Relaxed structures: CaTlScN2

Films of CaTlScN2 with (11-20) faces were cut to different thicknesses. Each has the bulk's composition, and bare surfaces. Indices refer to the conventional cell of the ordered crystal (R3m). The in-plane lattice was held at the bulk's, and all atoms relaxed.

The (11-20) surface of CaTlScN2 (R3m), 3.4 Å film, relaxed in PBEsol (Quantum ESPRESSO):
10
Lattice="8.0097 0 0 -1.4426 5.7082 0 0 0 14.7016" pbc="T T F"
Ca 3.754 1.269 6.544
Tl 5.565 5.174 6.484
Sc 0.305 3.651 6.689
N 4.73 3.221 6.813
N 1.703 2.383 7.193
N 0.982 5.237 7.508
N 5.451 0.367 7.889
Sc 1.026 0.797 8.012
Tl 6.286 2.32 8.217
Ca 3.033 4.123 8.157

The (11-20) surface of CaTlScN2 (R3m), 5.1 Å film, relaxed in PBEsol (Quantum ESPRESSO):
15
Lattice="8.0097 0 0 -1.4426 5.7082 0 0 0 16.4031" pbc="T T F"
Tl 5.425 5.51 6.184
Ca 3.849 1.377 6.464
N 4.511 3.538 6.457
Sc 0.588 3.047 6.657
N 1.013 4.914 6.703
Sc 1.413 0.027 8.202
N 5.235 0.824 8.202
N 1.659 2.173 8.202
Tl 6.014 2.964 8.202
Ca 3.078 4.331 8.202
Sc 0.588 3.047 9.746
N 1.013 4.914 9.7
Ca 3.849 1.377 9.939
N 4.511 3.538 9.946
Tl 5.425 5.51 10.219

The (11-20) surface of CaTlScN2 (R3m), 6.8 Å film, relaxed in PBEsol (Quantum ESPRESSO):
20
Lattice="8.0097 0 0 -1.4426 5.7082 0 0 0 18.1047" pbc="T T F"
Tl 5.453 5.584 6.239
Ca 3.771 1.435 6.538
N 4.581 3.573 6.465
Sc 0.518 2.954 6.682
N 1.023 4.812 6.838
N 1.727 2.064 8.037
Ca 3.078 4.322 8.084
N 5.209 0.817 8.153
Tl 6.02 3.005 8.223
Sc 0.013 5.683 8.29
Sc 0.735 2.829 9.815
Tl 6.742 0.151 9.881
Ca 3.799 1.468 10.021
N 4.487 3.671 9.952
N 1.006 4.918 10.068
N 1.744 1.958 11.266
Sc 1.24 0.1 11.423
N 5.302 0.718 11.639
Ca 3.05 4.289 11.567
Tl 6.174 2.73 11.865
